Orthorhombic W3GeSi5 from first principles

The starting structure is that of WSi2 (I4/mmm), with 1/6 of the Si replaced by Ge in one ordered arrangement.

Method
PBE: plane-wave DFT (GPAW), gave the structure
PET-MAD-S 1.6: machine-learned potential, relaxed for itself

Computing times, on virtual CPUs of a shared server
Method | k-points | One run
PBE (GPAW) | 9×9×9 | 3.8 min on 4 CPUs
PET-MAD-S 1.6 | n/a | under 1 s on 1 CPU
One run is the wall time to compute the 9-atom cell from scratch, at fixed geometry with those k-points, plus any analysis of its bands, orbitals and charges, which differs between methods.

The density of states is a broadened average over interpolated bands, and can be 20% or more from the value at the Fermi level itself. The orbitals' densities at the program's own Fermi level add up to more than the PBE density of states. Two such values in three are over 10% too low, and some by half.

Structure
The crystal is orthorhombic (Imm2). Its primitive cell in extended XYZ format, in Å:
9
Lattice="3.2507 0 0 -1.6253 4.8808 3.9687 1.6253 -4.8808 3.9687" pbc="T T T"
Si 3.251 -1.625 2.661
Si 3.251 -1.66 5.26
Si 1.625 0 1.331
Si 0 1.625 2.661
Si 0 1.66 5.26
Ge 1.625 0 6.616
W 1.625 3.235 3.991
W 1.625 0 3.947
W 1.625 -3.235 3.991

Stability
At 0 K, PET-MAD-S 1.6 finds no imaginary vibration in a supercell of 18 atoms.

Properties
Formation energy (eV/atom): PBE gives −0.254, PET-MAD-S 1.6 gives −0.223
Volume per atom (Å³): PBE gives 13.99, PET-MAD-S 1.6 gives 13.61
Bulk modulus (GPa): PET-MAD-S 1.6 gives 197
Density of states at E_F (states/eV per atom): PBE gives 0.11

It has no band gap in PBE, and the states at the Fermi level are mainly W d.